Relaxed structures: Ag4Au5Cu

In Ag4Au5Cu, every Cu atom was replaced by Mn, Zn or Pd. Each began in the structure of Ag4Au5Cu, and the atoms and the lattice relaxed within its symmetry.

Ag4Au5Cu (P2/m), relaxed in r2SCAN+rVV10:
{"group": "P2/m", "cell": {"a": 7.044, "b": 2.88, "c": 8.362, "beta": 102.91}, "sites": [["Ag", "2m", 0.1911, 0, 0.5964], ["Ag", "2m", 0.4199, 0, 0.1965], ["Au", "1h", 0.5, 0.5, 0.5], ["Au", "2n", 0.1097, 0.5, 0.2843], ["Au", "2n", 0.2762, 0.5, 0.9053], ["Cu", "1a", 0, 0, 0]]}

Ag4Au5Cu (P2/m), relaxed in HSEsol:
{"group": "P2/m", "cell": {"a": 7.038, "b": 2.839, "c": 8.419, "beta": 103.53}, "sites": [["Ag", "2m", 0.1927, 0, 0.5972], ["Ag", "2m", 0.4154, 0, 0.1973], ["Au", "1h", 0.5, 0.5, 0.5], ["Au", "2n", 0.1069, 0.5, 0.2861], ["Au", "2n", 0.2801, 0.5, 0.9048], ["Cu", "1a", 0, 0, 0]]}

Ag4Au5Mn (P2/m), spin-polarized, not the ground state, relaxed in PBEsol:
{"group": "P2/m", "cell": {"a": 6.964, "b": 2.919, "c": 8.425, "beta": 104.44}, "sites": [["Ag", "2m", 0.1956, 0, 0.5989], ["Ag", "2m", 0.4091, 0, 0.2005], ["Au", "1h", 0.5, 0.5, 0.5], ["Au", "2n", 0.1031, 0.5, 0.2896], ["Au", "2n", 0.2899, 0.5, 0.9071], ["Mn", "1a", 0, 0, 0]]}

Ag4Au5Mn (P2/m), spin-polarized, not the ground state, relaxed in r2SCAN+rVV10:
{"group": "P2/m", "cell": {"a": 7.001, "b": 2.951, "c": 8.448, "beta": 104.25}, "sites": [["Ag", "2m", 0.1958, 0, 0.5991], ["Ag", "2m", 0.4097, 0, 0.2012], ["Au", "1h", 0.5, 0.5, 0.5], ["Au", "2n", 0.1031, 0.5, 0.2905], ["Au", "2n", 0.2904, 0.5, 0.9071], ["Mn", "1a", 0, 0, 0]]}

Ag4Au5Mn (P2/m), spin-polarized, not the ground state, relaxed in HSEsol:
{"group": "P2/m", "cell": {"a": 6.971, "b": 2.945, "c": 8.457, "beta": 104.72}, "sites": [["Ag", "2m", 0.1972, 0, 0.6002], ["Ag", "2m", 0.4066, 0, 0.2008], ["Au", "1h", 0.5, 0.5, 0.5], ["Au", "2n", 0.1025, 0.5, 0.2932], ["Au", "2n", 0.2926, 0.5, 0.9059], ["Mn", "1a", 0, 0, 0]]}

Ag4Au5Mn (P2/m), spin-polarized, not the ground state, relaxed in HSE06:
{"group": "P2/m", "cell": {"a": 7.067, "b": 2.989, "c": 8.557, "beta": 104.43}, "sites": [["Ag", "2m", 0.197, 0, 0.6003], ["Ag", "2m", 0.4074, 0, 0.201], ["Au", "1h", 0.5, 0.5, 0.5], ["Au", "2n", 0.1025, 0.5, 0.2923], ["Au", "2n", 0.2918, 0.5, 0.9068], ["Mn", "1a", 0, 0, 0]]}

Ag4Au5Zn (P2/m), relaxed in PBEsol:
{"group": "P2/m", "cell": {"a": 7.011, "b": 2.871, "c": 8.484, "beta": 104.76}, "sites": [["Ag", "2m", 0.1942, 0, 0.5977], ["Ag", "2m", 0.4137, 0, 0.1998], ["Au", "1h", 0.5, 0.5, 0.5], ["Au", "2n", 0.1055, 0.5, 0.289], ["Au", "2n", 0.2855, 0.5, 0.9055], ["Zn", "1a", 0, 0, 0]]}

Ag4Au5Zn (P2/m), relaxed in r2SCAN+rVV10:
{"group": "P2/m", "cell": {"a": 7.081, "b": 2.885, "c": 8.429, "beta": 103.41}, "sites": [["Ag", "2m", 0.1919, 0, 0.5969], ["Ag", "2m", 0.421, 0, 0.1987], ["Au", "1h", 0.5, 0.5, 0.5], ["Au", "2n", 0.1102, 0.5, 0.2876], ["Au", "2n", 0.2783, 0.5, 0.906], ["Zn", "1a", 0, 0, 0]]}

Ag4Au5Zn (P2/m), relaxed in HSEsol:
{"group": "P2/m", "cell": {"a": 7.056, "b": 2.842, "c": 8.547, "beta": 104.97}, "sites": [["Ag", "2m", 0.1938, 0, 0.5977], ["Ag", "2m", 0.4156, 0, 0.1999], ["Au", "1h", 0.5, 0.5, 0.5], ["Au", "2n", 0.1067, 0.5, 0.2886], ["Au", "2n", 0.2848, 0.5, 0.9059], ["Zn", "1a", 0, 0, 0]]}

Ag4Au5Zn (P2/m), relaxed in HSE06:
{"group": "P2/m", "cell": {"a": 7.076, "b": 2.953, "c": 8.498, "beta": 103.55}, "sites": [["Ag", "2m", 0.1932, 0, 0.598], ["Ag", "2m", 0.4173, 0, 0.1988], ["Au", "1h", 0.5, 0.5, 0.5], ["Au", "2n", 0.108, 0.5, 0.2878], ["Au", "2n", 0.2816, 0.5, 0.9069], ["Zn", "1a", 0, 0, 0]]}

Ag4Au5Pd (P2/m), relaxed in PBEsol:
{"group": "P2/m", "cell": {"a": 7.024, "b": 2.841, "c": 8.62, "beta": 106.07}, "sites": [["Ag", "2m", 0.1981, 0, 0.5983], ["Ag", "2m", 0.4028, 0, 0.1983], ["Au", "1h", 0.5, 0.5, 0.5], ["Au", "2n", 0.1012, 0.5, 0.2952], ["Au", "2n", 0.295, 0.5, 0.9009], ["Pd", "1a", 0, 0, 0]]}

Ag4Au5Pd (P2/m), relaxed in r2SCAN+rVV10:
{"group": "P2/m", "cell": {"a": 7.055, "b": 2.857, "c": 8.666, "beta": 106.14}, "sites": [["Ag", "2m", 0.198, 0, 0.5982], ["Ag", "2m", 0.403, 0, 0.1982], ["Au", "1h", 0.5, 0.5, 0.5], ["Au", "2n", 0.1015, 0.5, 0.2952], ["Au", "2n", 0.2947, 0.5, 0.9008], ["Pd", "1a", 0, 0, 0]]}

Ag4Au5Pd (P2/m), relaxed in HSEsol:
{"group": "P2/m", "cell": {"a": 7.008, "b": 2.861, "c": 8.624, "beta": 106.36}, "sites": [["Ag", "2m", 0.1985, 0, 0.5986], ["Ag", "2m", 0.4021, 0, 0.1982], ["Au", "1h", 0.5, 0.5, 0.5], ["Au", "2n", 0.1008, 0.5, 0.2949], ["Au", "2n", 0.2955, 0.5, 0.9013], ["Pd", "1a", 0, 0, 0]]}

Ag4Au5Pd (P2/m), relaxed in HSE06:
{"group": "P2/m", "cell": {"a": 7.098, "b": 2.901, "c": 8.739, "beta": 106.36}, "sites": [["Ag", "2m", 0.1984, 0, 0.5985], ["Ag", "2m", 0.4023, 0, 0.1979], ["Au", "1h", 0.5, 0.5, 0.5], ["Au", "2n", 0.1009, 0.5, 0.2944], ["Au", "2n", 0.2949, 0.5, 0.9013], ["Pd", "1a", 0, 0, 0]]}
